Relaxed structures: In2GaAlSe6

Films of In2GaAlSe6 with (001) faces were cut to different thicknesses. Each has the bulk's composition, and bare surfaces. Indices refer to the conventional cell of the ordered crystal (C2/c). The in-plane lattice was held at the bulk's, and all atoms relaxed.

The (001) surface of In2GaAlSe6 (C2/c), 5.3 Å film, relaxed in HSE06:
20
Lattice="10.2399 0.0453 0 -3.1144 9.7549 0 0 0 17.4783" pbc="T T F"
Se 1.947 0.535 6.945
Se 8.687 3.798 7.132
Se 1.696 6.668 7.101
Se 6.093 0.542 7.202
Se 4.443 3.534 7.427
Se 6.093 6.992 7.632
Ga 6.681 2.727 7.996
In 3.752 7.933 8.041
Al 3.919 1.257 8.164
In 0.185 2.02 8.195
In 5.137 5.299 9.284
Al 1.403 6.063 9.314
In -1.545 9.141 9.438
Ga -1.36 4.592 9.482
Se 9.468 0.372 9.846
Se 0.879 3.785 10.052
Se 6.875 3.567 10.347
Se -0.772 6.777 10.276
Se 3.625 0.651 10.378
Se 3.374 6.784 10.533

The (001) surface of In2GaAlSe6 (C2/c), 5.3 Å film, relaxed in PBEsol:
20
Lattice="10.1204 0.0001 0 -3.1206 9.6273 0 0 0 17.4783" pbc="T T F"
Se 1.793 0.514 6.744
Se 8.501 3.798 7.099
Se 2.188 6.683 7.2
Se 5.905 0.527 7.267
Se 4.261 3.571 7.55
Se 6.344 6.841 7.789
In 0.087 1.991 8.042
Ga 6.512 2.695 7.998
Al 3.682 1.212 8.179
In 4.078 8.13 8.435
In -1.971 8.688 9.043
Al 1.545 5.978 9.299
In 5.141 5.199 9.436
Ga -1.284 4.495 9.48
Se 9.004 0.349 9.69
Se 0.967 3.619 9.929
Se -0.677 6.663 10.211
Se 3.039 0.507 10.279
Se 6.847 3.392 10.379
Se 3.435 6.676 10.734

The (001) surface of In2GaAlSe6 (C2/c), 5.3 Å film, relaxed in r2SCAN:
20
Lattice="10.2275 0.032 0 -3.1233 9.739 0 0 0 17.4783" pbc="T T F"
Se 1.937 0.52 6.908
Se 8.657 3.812 7.121
Se 1.711 6.695 7.125
Se 6.102 0.541 7.195
Se 4.409 3.527 7.45
Se 6.121 6.957 7.669
Ga 6.659 2.727 7.992
In 3.785 7.942 8.089
Al 3.908 1.228 8.15
In 0.174 2.024 8.155
In 5.132 5.273 9.324
Al 1.397 6.07 9.328
In -1.603 9.094 9.389
Ga -1.354 4.571 9.486
Se 9.412 0.373 9.809
Se 0.896 3.77 10.028
Se -0.797 6.756 10.283
Se 3.595 0.602 10.354
Se 6.877 3.517 10.357
Se 3.368 6.777 10.57

The (001) surface of In2GaAlSe6 (C2/c), 7.9 Å film, relaxed in HSE06:
30
Lattice="10.2399 0.0453 0 -3.1144 9.7549 0 0 0 20.1113" pbc="T T F"
Se 7.736 2.853 6.105
Se 2.862 6.715 6.289
Se -1.917 9.619 6.964
In -0.516 1.674 7.173
Al 1.21 5.849 7.541
Se 4.945 0.267 7.934
Ga 6.436 2.191 7.956
Se 1.103 3.601 8.225
In 3.758 8.191 8.314
Se 6.012 6.736 8.391
Se 4.845 3.559 9.148
Se 8.22 0.846 9.224
Se -0.053 6.935 9.195
In -2.424 8.503 9.235
Al 4.457 1.405 10.056
Ga -0.085 4.708 10.056
Se 8.046 4.036 10.917
In 5.823 5.807 10.876
Se 3.035 7.753 10.887
Se 2.527 0.372 10.963
Se 6.991 8.083 11.721
In 4.912 9.778 11.798
Se 1.334 3.919 11.887
Se 5.69 1.292 12.177
Ga 1.205 9.036 12.155
Al -0.771 3.124 12.571
In 2.668 6.054 12.938
Se 4.918 4.981 13.147
Se 9.154 1.331 13.822
Se 0.976 7.595 14.006

The (001) surface of In2GaAlSe6 (C2/c), 7.9 Å film, relaxed in PBEsol:
30
Lattice="10.1204 0.0001 0 -3.1206 9.6273 0 0 0 20.1113" pbc="T T F"
Se 7.626 2.848 6.139
Se 2.862 6.636 6.284
Se -1.89 9.507 6.951
In -0.511 1.657 7.159
Al 1.221 5.787 7.575
Se 4.828 0.238 7.952
Ga 6.335 2.155 7.98
Se 1.133 3.527 8.249
In 3.744 8.108 8.309
Se 5.968 6.619 8.359
Se 4.713 3.555 9.121
Se 8.127 0.823 9.241
Se -0.031 6.884 9.247
In -2.393 8.42 9.261
Al 4.356 1.397 10.056
Ga -0.092 4.631 10.056
Se 7.903 3.879 10.864
In 5.714 5.651 10.851
Se 2.945 7.614 10.87
Se 2.413 0.392 10.99
Se 6.885 7.88 11.752
In 4.783 9.537 11.803
Se 1.336 3.806 11.863
Ga 1.125 8.908 12.131
Se 5.604 1.306 12.159
Al -0.787 3.026 12.536
In 2.608 5.946 12.952
Se 4.836 4.838 13.16
Se 9.032 1.203 13.827
Se 0.863 7.466 13.973

The (001) surface of In2GaAlSe6 (C2/c), 7.9 Å film, relaxed in r2SCAN:
30
Lattice="10.2275 0.032 0 -3.1233 9.739 0 0 0 20.1113" pbc="T T F"
Se 7.723 2.909 6.156
Se 2.868 6.7 6.292
Se -1.93 9.604 6.941
In -0.512 1.681 7.164
Al 1.224 5.831 7.549
Se 4.939 0.285 7.936
Ga 6.439 2.2 7.994
Se 1.123 3.582 8.235
In 3.778 8.194 8.303
Se 6.031 6.737 8.365
Se 8.232 0.849 9.245
Se 4.813 3.574 9.157
Se -0.067 6.913 9.184
In -2.41 8.517 9.256
Al 4.428 1.413 10.056
Ga -0.082 4.691 10.056
Se 8.037 4.024 10.928
In 5.789 5.759 10.856
Se 3.014 7.706 10.866
Se 2.49 0.379 10.955
Se 6.962 8.017 11.746
In 4.88 9.711 11.808
Se 1.345 3.887 11.876
Ga 1.176 8.996 12.117
Se 5.658 1.274 12.175
Al -0.764 3.098 12.562
In 2.65 6.029 12.947
Se 4.903 4.967 13.17
Se 9.144 1.298 13.819
Se 0.898 7.556 13.955

The (001) surface of In2GaAlSe6 (C2/c), 10.5 Å film, relaxed in HSE06:
40
Lattice="10.2399 0.0453 0 -3.1144 9.7549 0 0 0 22.7444" pbc="T T F"
Se 7.809 2.905 5.81
Se 1.497 0.416 6.294
Se 3.409 6.386 6.452
In -0.484 1.8 7.028
Ga 6.293 2.15 7.391
Se 2.278 9.707 7.68
Al 1.809 5.811 7.981
Se 7.079 6.75 8.112
In 4.553 7.969 8.177
Se 1.069 3.629 8.513
In -2.003 8.994 8.536
Se 5.022 3.355 8.91
Se 8.888 0.405 9.106
Se 0.485 7.12 9.428
Al 4.575 1.126 9.596
Ga 0.039 4.933 10.3
Se 2.337 0.711 10.414
Se 3.892 6.553 10.41
In 6.505 6.14 10.566
Se 8.1 4.115 10.965
Se 5.657 0.768 11.779
In 4.138 8.498 12.178
Se 1.181 4.127 12.33
Se 6.751 8.085 12.334
Ga 0.364 9.66 12.445
Al -1.058 3.712 13.148
Se -0.082 7.473 13.316
Se 4.869 4.479 13.639
Se 8.736 1.528 13.834
Se 2.449 1.209 14.232
In 2.406 5.599 14.209
In 6.09 6.669 14.567
Se 3.563 7.888 14.632
Al -1.406 8.782 14.763
Se 8.365 4.931 15.064
Ga 7.464 2.733 15.353
In 4.001 3.038 15.717
Se 7.234 8.252 16.293
Se 2.02 4.422 16.45
Se 5.948 1.978 16.935

The (001) surface of In2GaAlSe6 (C2/c), 10.5 Å film, relaxed in PBEsol:
40
Lattice="10.1204 0.0001 0 -3.1206 9.6273 0 0 0 22.7444" pbc="T T F"
Se 7.891 3.137 6.183
Se 1.506 0.349 6.393
Se 3.326 6.557 6.481
In -0.323 1.855 7.259
Ga 6.342 2.278 7.655
Se 5.345 0.138 7.823
Se 6.955 6.535 8.131
In 4.614 7.949 8.216
Al 2.056 5.93 8.297
Se 1.295 3.676 8.609
In -1.876 8.738 8.627
Se 4.872 3.525 9.027
Se 8.89 0.397 9.306
Se 0.426 7.16 9.568
Al 4.459 1.247 9.735
Ga 0.061 4.891 10.31
Se 3.69 6.645 10.442
Se 2.215 0.77 10.48
In 6.179 5.673 10.48
Se 8.054 3.855 10.839
Se 5.522 0.898 11.906
Se 1.241 3.983 12.265
Se 6.765 7.735 12.302
In 4.276 8.707 12.264
Ga 0.274 9.489 12.434
Al -1.003 3.505 13.01
Se -0.091 7.219 13.176
Se 4.686 4.355 13.439
Se 8.704 1.228 13.718
Se 2.16 1.077 14.136
In 2.211 5.642 14.117
Al -1.722 8.449 14.447
In 5.841 6.431 14.528
Se 3.5 7.845 14.613
Se 8.23 4.615 14.921
Ga 7.234 2.475 15.09
In 3.779 2.897 15.485
Se 7.129 7.823 16.264
Se 1.95 4.403 16.351
Se 5.685 1.615 16.561

The (001) surface of In2GaAlSe6 (C2/c), 10.5 Å film, relaxed in r2SCAN:
40
Lattice="10.2275 0.032 0 -3.1233 9.739 0 0 0 22.7444" pbc="T T F"
Se 7.837 3.064 6.051
Se 1.43 0.338 6.378
Se 3.285 6.534 6.443
In -0.482 1.787 7.179
Ga 6.28 2.303 7.564
Se 5.365 0.119 7.778
Al 1.702 5.89 7.946
Se 6.91 6.672 8.097
In 4.475 8.01 8.251
Se 1.128 3.667 8.493
In -2.023 8.855 8.621
Se 4.906 3.496 9.032
Se 8.896 0.387 9.259
Se 0.348 7.141 9.427
Al 4.515 1.227 9.716
Ga 0.021 4.908 10.275
Se 2.285 0.714 10.482
In 6.273 5.894 10.512
Se 3.735 6.711 10.5
Se 8.102 4.001 10.883
Se 5.633 0.855 11.861
Se 6.876 7.883 12.244
In 4.338 8.7 12.232
Se 1.222 4.11 12.262
Ga 0.362 9.655 12.47
Al -1.008 3.597 13.028
Se 0.036 7.421 13.317
Se 4.839 4.468 13.485
Se 8.828 1.359 13.712
In 2.407 5.708 14.124
Se 2.379 1.156 14.252
In 6.136 6.585 14.493
Se 3.702 7.923 14.647
Al -1.318 8.672 14.799
Se 8.369 4.736 14.966
Ga 7.455 2.552 15.18
In 3.989 3.036 15.565
Se 7.326 8.061 16.302
Se 2.077 4.485 16.366
Se 5.897 1.792 16.693
